Relaxed structures: Pd8AuSn2

One point defect at a time was put into Pd8AuSn2: Pd vacancy (next to 2 Au, 8 Pd and 2 Sn); Pd vacancy (next to 1 Au, 8 Pd and 3 Sn); Pd-on-Sn antisite. The perfect cell has 33 atoms. Its lattice was held, and the atoms relaxed.

A neutral Pd vacancy (next to 2 Au, 8 Pd and 2 Sn) in Pd8AuSn2 (Immm), 33-atom cell, relaxed in r2SCAN:
{"group": "Imm2", "cell": {"a": 7.259, "b": 12.501, "c": 12.06}, "sites": [["Au", "2b", 0, 0.5, 0.9977], ["Au", "4d", 0, 0.1619, 0.0031], ["Pd", "2a", 0, 0, 0.8447], ["Pd", "4c", 0.2136, 0.5, 0.5018], ["Pd", "4c", 0.2217, 0, 0.3365], ["Pd", "4c", 0.2322, 0, 0.6596], ["Pd", "4d", 0, 0.3329, 0.1542], ["Pd", "4d", 0, 0.3334, 0.8454], ["Pd", "8e", 0.2117, 0.167, 0.4996], ["Pd", "8e", 0.2319, 0.3338, 0.3406], ["Pd", "8e", 0.2323, 0.3341, 0.6601], ["Sn", "2b", 0, 0.5, 0.3188], ["Sn", "2b", 0, 0.5, 0.6859], ["Sn", "4d", 0, 0.1672, 0.683], ["Sn", "4d", 0, 0.1679, 0.3153]]}

A neutral Pd vacancy (next to 2 Au, 8 Pd and 2 Sn) in Pd8AuSn2 (Immm), 33-atom cell, relaxed in PBEsol:
{"group": "Imm2", "cell": {"a": 7.211, "b": 12.407, "c": 11.962}, "sites": [["Au", "2a", 0, 0, 0.9978], ["Au", "4d", 0, 0.3373, 0.003], ["Pd", "2b", 0, 0.5, 0.8446], ["Pd", "4c", 0.2183, 0, 0.5023], ["Pd", "4c", 0.2236, 0.5, 0.3367], ["Pd", "4c", 0.2337, 0.5, 0.6597], ["Pd", "4d", 0, 0.1667, 0.8453], ["Pd", "4d", 0, 0.167, 0.1544], ["Pd", "8e", 0.214, 0.3333, 0.4994], ["Pd", "8e", 0.2321, 0.1663, 0.6595], ["Pd", "8e", 0.2322, 0.1664, 0.3411], ["Sn", "2a", 0, 0, 0.3206], ["Sn", "2a", 0, 0, 0.6846], ["Sn", "4d", 0, 0.3327, 0.3151], ["Sn", "4d", 0, 0.3334, 0.6826]]}

A neutral Pd vacancy (next to 1 Au, 8 Pd and 3 Sn) in Pd8AuSn2 (Immm), 33-atom cell, relaxed in r2SCAN:
32
Lattice="0 -7.2595 0 -6.2506 3.6297 6.0299 -6.2506 -3.6297 -6.0299" pbc="T T T"
Pd -6.25 -3.625 -4.183
Sn -6.26 -7.254 -3.799
Sn -8.334 -3.628 -2.201
Sn -4.085 -3.556 -2.226
Pd -8.334 -7.268 -1.865
Pd -4.141 -7.303 -1.871
Pd -10.454 -5.274 -1.925
Pd -6.215 -5.274 -1.925
Pd -2.084 -5.332 -1.933
Pd -10.429 -1.974 -1.922
Pd -6.239 -1.974 -1.922
Au -2.084 -0.079 -0.051
Pd -8.334 -5.163 -0.003
Pd -4.131 -5.148 -0.028
Pd -0.036 -5.148 -0.028
Pd -8.334 -2.11 0.033
Pd -4.151 -2.107 0
Pd -0.016 -2.107 0
Au -10.415 -0.005 -0.006
Au -6.254 -0.005 -0.006
Pd -4.168 0.005 1.847
Pd -10.438 -5.291 1.889
Pd -6.231 -5.291 1.889
Pd -2.084 -5.326 1.915
Pd -2.084 -1.94 1.945
Pd -8.334 0.067 1.927
Pd -10.402 -1.949 1.95
Pd -6.266 -1.949 1.95
Sn -4.157 -3.624 2.231
Sn -8.334 -3.698 2.276
Sn -6.333 0.073 3.804
Pd -6.277 -3.673 4.159

A neutral Pd vacancy (next to 1 Au, 8 Pd and 3 Sn) in Pd8AuSn2 (Immm), 33-atom cell, relaxed in PBEsol:
32
Lattice="0 -7.2111 0 -6.2033 3.6055 5.981 -6.2033 -3.6055 -5.981" pbc="T T T"
Pd -6.201 -3.6 -4.149
Sn -6.215 -7.206 -3.768
Sn -8.271 -3.604 -2.178
Sn -4.04 -3.52 -2.202
Pd -4.115 -7.255 -1.855
Pd -2.068 -5.306 -1.922
Pd -10.38 -5.236 -1.904
Pd -6.163 -5.236 -1.904
Pd -10.351 -1.962 -1.9
Pd -6.191 -1.962 -1.9
Pd -8.271 -7.22 -1.849
Au -2.068 -0.079 -0.053
Pd -8.271 -5.144 -0.006
Pd -4.095 -5.129 -0.03
Pd -0.041 -5.129 -0.03
Pd -8.271 -2.083 0.036
Pd -4.126 -2.077 0.008
Pd -0.009 -2.077 0.008
Au -10.337 -0.007 -0.009
Au -6.205 -0.007 -0.009
Pd -4.137 0.006 1.832
Pd -10.365 -5.257 1.86
Pd -6.177 -5.257 1.86
Pd -2.068 -5.296 1.895
Pd -10.321 -1.932 1.935
Pd -6.221 -1.932 1.935
Pd -2.068 -1.922 1.927
Pd -8.271 0.062 1.896
Sn -4.124 -3.6 2.213
Sn -8.271 -3.688 2.259
Sn -6.299 0.085 3.779
Pd -6.224 -3.649 4.126

A neutral Pd-on-Sn antisite in Pd8AuSn2 (Immm), 33-atom cell, relaxed in r2SCAN:
{"group": "Imm2", "cell": {"a": 7.259, "b": 12.501, "c": 12.06}, "sites": [["Au", "2b", 0, 0.5, 0.0017], ["Au", "4d", 0, 0.1672, 0.9999], ["Pd", "2a", 0, 0, 0.1542], ["Pd", "2a", 0, 0, 0.8474], ["Pd", "2b", 0, 0.5, 0.3148], ["Pd", "4c", 0.2087, 0.5, 0.4992], ["Pd", "4c", 0.2268, 0, 0.6601], ["Pd", "4c", 0.2301, 0, 0.3403], ["Pd", "4d", 0, 0.3338, 0.846], ["Pd", "4d", 0, 0.3344, 0.1557], ["Pd", "8e", 0.2091, 0.1663, 0.4999], ["Pd", "8e", 0.2299, 0.3335, 0.6592], ["Pd", "8e", 0.2307, 0.3335, 0.3395], ["Sn", "2b", 0, 0.5, 0.6835], ["Sn", "4d", 0, 0.1666, 0.6854], ["Sn", "4d", 0, 0.168, 0.3153]]}

A neutral Pd-on-Sn antisite in Pd8AuSn2 (Immm), 33-atom cell, relaxed in PBEsol:
{"group": "Imm2", "cell": {"a": 7.211, "b": 12.407, "c": 11.962}, "sites": [["Au", "2b", 0, 0.5, 0.0014], ["Au", "4d", 0, 0.1674, 0.9999], ["Pd", "2a", 0, 0, 0.1537], ["Pd", "2a", 0, 0, 0.8473], ["Pd", "2b", 0, 0.5, 0.3154], ["Pd", "4c", 0.2108, 0.5, 0.4984], ["Pd", "4c", 0.2286, 0, 0.6605], ["Pd", "4c", 0.2311, 0, 0.3402], ["Pd", "4d", 0, 0.3335, 0.8459], ["Pd", "4d", 0, 0.335, 0.1561], ["Pd", "8e", 0.2117, 0.166, 0.5], ["Pd", "8e", 0.2305, 0.3338, 0.3401], ["Pd", "8e", 0.2306, 0.3335, 0.6589], ["Sn", "2b", 0, 0.5, 0.6827], ["Sn", "4d", 0, 0.1666, 0.6849], ["Sn", "4d", 0, 0.1677, 0.3158]]}
